Relaxed structures: Tl3TeBr

Biaxial strain was applied to Tl3TeBr in the (100) plane. Positive strain is tensile. Indices refer to the conventional cell of the ordered crystal (C2/m). The atoms and the rest of the lattice relaxed, so that the only stress is the imposed one.

Tl3TeBr (C2/m), relaxed in HSE06 (our DFT code):
{"group": "C2/m", "cell": {"a": 12.572, "b": 4.612, "c": 13.53, "beta": 102.51}, "sites": [["Br", "4i", 0.1133, 0.5, 0.4078], ["Te", "4i", 0.2388, 0, 0.8426], ["Tl", "4i", 0.0947, 0, 0.214], ["Tl", "4i", 0.1112, 0.5, 0.9306], ["Tl", "4i", 0.1307, 0, 0.5911]]}

Tl3TeBr (C2/m), relaxed in PBEsol (our DFT code):
{"group": "C2/m", "cell": {"a": 11.937, "b": 4.499, "c": 13.291, "beta": 104.47}, "sites": [["Br", "4i", 0.0976, 0.5, 0.3987], ["Te", "4i", 0.2334, 0, 0.8414], ["Tl", "4i", 0.0887, 0, 0.214], ["Tl", "4i", 0.1031, 0.5, 0.9303], ["Tl", "4i", 0.1263, 0, 0.5922]]}

Tl3TeBr (C2/m), relaxed in r2SCAN (our DFT code):
{"group": "C2/m", "cell": {"a": 12.328, "b": 4.572, "c": 13.525, "beta": 103.7}, "sites": [["Br", "4i", 0.1065, 0.5, 0.4041], ["Te", "4i", 0.2358, 0, 0.8422], ["Tl", "4i", 0.0924, 0, 0.2151], ["Tl", "4i", 0.1063, 0.5, 0.93], ["Tl", "4i", 0.1272, 0, 0.5923]]}

Tl3TeBr (C2/m), relaxed in WC (SIESTA):
{"group": "C2/m", "cell": {"a": 11.947, "b": 4.533, "c": 13.367, "beta": 104.14}, "sites": [["Br", "4i", 0.0945, 0.5, 0.3989], ["Te", "4i", 0.2344, 0, 0.8409], ["Tl", "4i", 0.0882, 0, 0.2162], ["Tl", "4i", 0.1023, 0.5, 0.9298], ["Tl", "4i", 0.1278, 0, 0.5917]]}

Tl3TeBr (C2/m), -3% biaxial strain in the (100) plane, relaxed in HSE06 (our DFT code):
{"group": "C2/m", "cell": {"a": 13.001, "b": 4.473, "c": 13.128, "beta": 101.14}, "sites": [["Br", "4i", 0.1201, 0.5, 0.4101], ["Te", "4i", 0.2426, 0, 0.843], ["Tl", "4i", 0.0932, 0, 0.211], ["Tl", "4i", 0.1116, 0.5, 0.9303], ["Tl", "4i", 0.1284, 0, 0.592]]}

Tl3TeBr (C2/m), -3% biaxial strain in the (100) plane, relaxed in PBEsol (our DFT code):
{"group": "C2/m", "cell": {"a": 12.361, "b": 4.365, "c": 12.894, "beta": 102.97}, "sites": [["Br", "4i", 0.1062, 0.5, 0.4007], ["Te", "4i", 0.2366, 0, 0.841], ["Tl", "4i", 0.0871, 0, 0.2076], ["Tl", "4i", 0.1045, 0.5, 0.9312], ["Tl", "4i", 0.1231, 0, 0.5907]]}

Tl3TeBr (C2/m), -3% biaxial strain in the (100) plane, relaxed in r2SCAN (our DFT code):
{"group": "C2/m", "cell": {"a": 12.743, "b": 4.435, "c": 13.124, "beta": 101.62}, "sites": [["Br", "4i", 0.1178, 0.5, 0.4101], ["Te", "4i", 0.2425, 0, 0.8431], ["Tl", "4i", 0.0896, 0, 0.2132], ["Tl", "4i", 0.1078, 0.5, 0.9297], ["Tl", "4i", 0.1235, 0, 0.5936]]}

Tl3TeBr (C2/m), -3% biaxial strain in the (100) plane, relaxed in WC (SIESTA):
{"group": "C2/m", "cell": {"a": 12.361, "b": 4.397, "c": 12.966, "beta": 102.56}, "sites": [["Br", "4i", 0.1037, 0.5, 0.4014], ["Te", "4i", 0.238, 0, 0.8411], ["Tl", "4i", 0.0856, 0, 0.2102], ["Tl", "4i", 0.1035, 0.5, 0.9309], ["Tl", "4i", 0.124, 0, 0.5916]]}

Tl3TeBr (C2/m), -1.5% biaxial strain in the (100) plane, relaxed in HSE06 (our DFT code):
{"group": "C2/m", "cell": {"a": 12.797, "b": 4.542, "c": 13.33, "beta": 101.97}, "sites": [["Br", "4i", 0.1164, 0.5, 0.4083], ["Te", "4i", 0.2402, 0, 0.8428], ["Tl", "4i", 0.0943, 0, 0.2117], ["Tl", "4i", 0.1112, 0.5, 0.9304], ["Tl", "4i", 0.1301, 0, 0.591]]}

Tl3TeBr (C2/m), -1.5% biaxial strain in the (100) plane, relaxed in PBEsol (our DFT code):
{"group": "C2/m", "cell": {"a": 12.148, "b": 4.433, "c": 13.093, "beta": 103.76}, "sites": [["Br", "4i", 0.1019, 0.5, 0.3996], ["Te", "4i", 0.2348, 0, 0.8411], ["Tl", "4i", 0.0878, 0, 0.2104], ["Tl", "4i", 0.1039, 0.5, 0.9309], ["Tl", "4i", 0.1253, 0, 0.591]]}

Tl3TeBr (C2/m), -1.5% biaxial strain in the (100) plane, relaxed in r2SCAN (our DFT code):
{"group": "C2/m", "cell": {"a": 12.547, "b": 4.504, "c": 13.325, "beta": 102.89}, "sites": [["Br", "4i", 0.1114, 0.5, 0.4059], ["Te", "4i", 0.238, 0, 0.8424], ["Tl", "4i", 0.0915, 0, 0.2127], ["Tl", "4i", 0.1069, 0.5, 0.9301], ["Tl", "4i", 0.126, 0, 0.5919]]}

Tl3TeBr (C2/m), -1.5% biaxial strain in the (100) plane, relaxed in WC (SIESTA):
{"group": "C2/m", "cell": {"a": 12.158, "b": 4.465, "c": 13.166, "beta": 103.45}, "sites": [["Br", "4i", 0.0979, 0.5, 0.3991], ["Te", "4i", 0.2356, 0, 0.8408], ["Tl", "4i", 0.087, 0, 0.2122], ["Tl", "4i", 0.1029, 0.5, 0.9305], ["Tl", "4i", 0.1265, 0, 0.591]]}

Tl3TeBr (C2/m), +1.5% biaxial strain in the (100) plane, relaxed in HSE06 (our DFT code):
{"group": "C2/m", "cell": {"a": 12.329, "b": 4.68, "c": 13.736, "beta": 103.01}, "sites": [["Br", "4i", 0.1097, 0.5, 0.407], ["Te", "4i", 0.2375, 0, 0.8425], ["Tl", "4i", 0.095, 0, 0.217], ["Tl", "4i", 0.111, 0.5, 0.9307], ["Tl", "4i", 0.1309, 0, 0.5921]]}

Tl3TeBr (C2/m), +1.5% biaxial strain in the (100) plane, relaxed in PBEsol (our DFT code):
{"group": "C2/m", "cell": {"a": 11.706, "b": 4.568, "c": 13.492, "beta": 105.17}, "sites": [["Br", "4i", 0.0931, 0.5, 0.3977], ["Te", "4i", 0.2323, 0, 0.8419], ["Tl", "4i", 0.09, 0, 0.2185], ["Tl", "4i", 0.102, 0.5, 0.9294], ["Tl", "4i", 0.1265, 0, 0.5945]]}

Tl3TeBr (C2/m), +1.5% biaxial strain in the (100) plane, relaxed in r2SCAN (our DFT code):
{"group": "C2/m", "cell": {"a": 12.089, "b": 4.641, "c": 13.73, "beta": 104.51}, "sites": [["Br", "4i", 0.1007, 0.5, 0.402], ["Te", "4i", 0.2336, 0, 0.8421], ["Tl", "4i", 0.0935, 0, 0.2186], ["Tl", "4i", 0.1055, 0.5, 0.9296], ["Tl", "4i", 0.1276, 0, 0.5939]]}

Tl3TeBr (C2/m), +1.5% biaxial strain in the (100) plane, relaxed in WC (SIESTA):
{"group": "C2/m", "cell": {"a": 11.726, "b": 4.601, "c": 13.566, "beta": 104.77}, "sites": [["Br", "4i", 0.0916, 0.5, 0.3992], ["Te", "4i", 0.234, 0, 0.8412], ["Tl", "4i", 0.0898, 0, 0.2213], ["Tl", "4i", 0.1017, 0.5, 0.9289], ["Tl", "4i", 0.1282, 0, 0.5932]]}

Tl3TeBr (C2/m), +3% biaxial strain in the (100) plane, relaxed in HSE06 (our DFT code):
{"group": "C2/m", "cell": {"a": 12.049, "b": 4.75, "c": 13.938, "beta": 103.69}, "sites": [["Br", "4i", 0.1035, 0.5, 0.4038], ["Te", "4i", 0.2351, 0, 0.8424], ["Tl", "4i", 0.0955, 0, 0.2205], ["Tl", "4i", 0.1101, 0.5, 0.9307], ["Tl", "4i", 0.1299, 0, 0.5949]]}

Tl3TeBr (C2/m), +3% biaxial strain in the (100) plane, relaxed in PBEsol (our DFT code):
{"group": "C2/m", "cell": {"a": 11.464, "b": 4.635, "c": 13.691, "beta": 105.93}, "sites": [["Br", "4i", 0.0877, 0.5, 0.396], ["Te", "4i", 0.2312, 0, 0.8427], ["Tl", "4i", 0.0924, 0, 0.2236], ["Tl", "4i", 0.1004, 0.5, 0.9282], ["Tl", "4i", 0.1263, 0, 0.5973]]}

Tl3TeBr (C2/m), +3% biaxial strain in the (100) plane, relaxed in r2SCAN (our DFT code):
{"group": "C2/m", "cell": {"a": 11.838, "b": 4.71, "c": 13.932, "beta": 105.31}, "sites": [["Br", "4i", 0.0933, 0.5, 0.3984], ["Te", "4i", 0.2314, 0, 0.8425], ["Tl", "4i", 0.0949, 0, 0.2226], ["Tl", "4i", 0.104, 0.5, 0.929], ["Tl", "4i", 0.1268, 0, 0.5971]]}

Tl3TeBr (C2/m), +3% biaxial strain in the (100) plane, relaxed in WC (SIESTA):
{"group": "C2/m", "cell": {"a": 11.494, "b": 4.669, "c": 13.766, "beta": 105.46}, "sites": [["Br", "4i", 0.0876, 0.5, 0.3987], ["Te", "4i", 0.2336, 0, 0.8415], ["Tl", "4i", 0.0923, 0, 0.2266], ["Tl", "4i", 0.1008, 0.5, 0.9276], ["Tl", "4i", 0.1285, 0, 0.595]]}

Tl3TeBr (C2/m), +3% biaxial strain in the (100) plane, other dimensions held, relaxed in HSE06 (our DFT code):
{"group": "C2/m", "cell": {"a": 12.601, "b": 4.75, "c": 13.939, "beta": 102.9}, "sites": [["Br", "4i", 0.1154, 0.5, 0.4114], ["Te", "4i", 0.2399, 0, 0.8428], ["Tl", "4i", 0.1003, 0, 0.217], ["Tl", "4i", 0.1154, 0.5, 0.9297], ["Tl", "4i", 0.1346, 0, 0.5892]]}

Tl3TeBr (C2/m), +3% biaxial strain in the (100) plane, other dimensions held, relaxed in PBEsol (our DFT code):
{"group": "C2/m", "cell": {"a": 11.958, "b": 4.635, "c": 13.691, "beta": 104.91}, "sites": [["Br", "4i", 0.0982, 0.5, 0.3998], ["Te", "4i", 0.2338, 0, 0.8413], ["Tl", "4i", 0.0909, 0, 0.2185], ["Tl", "4i", 0.1065, 0.5, 0.9296], ["Tl", "4i", 0.1275, 0, 0.5938]]}

Tl3TeBr (C2/m), +3% biaxial strain in the (100) plane, other dimensions held, relaxed in r2SCAN (our DFT code):
{"group": "C2/m", "cell": {"a": 12.345, "b": 4.71, "c": 13.933, "beta": 104.1}, "sites": [["Br", "4i", 0.1085, 0.5, 0.4073], ["Te", "4i", 0.237, 0, 0.8419], ["Tl", "4i", 0.0963, 0, 0.2198], ["Tl", "4i", 0.1102, 0.5, 0.9289], ["Tl", "4i", 0.1302, 0, 0.5916]]}

Tl3TeBr (C2/m), +3% biaxial strain in the (100) plane, other dimensions held, relaxed in WC (SIESTA):
{"group": "C2/m", "cell": {"a": 11.968, "b": 4.669, "c": 13.767, "beta": 104.57}, "sites": [["Br", "4i", 0.0954, 0.5, 0.4011], ["Te", "4i", 0.236, 0, 0.8405], ["Tl", "4i", 0.0902, 0, 0.222], ["Tl", "4i", 0.1061, 0.5, 0.9287], ["Tl", "4i", 0.1282, 0, 0.5931]]}
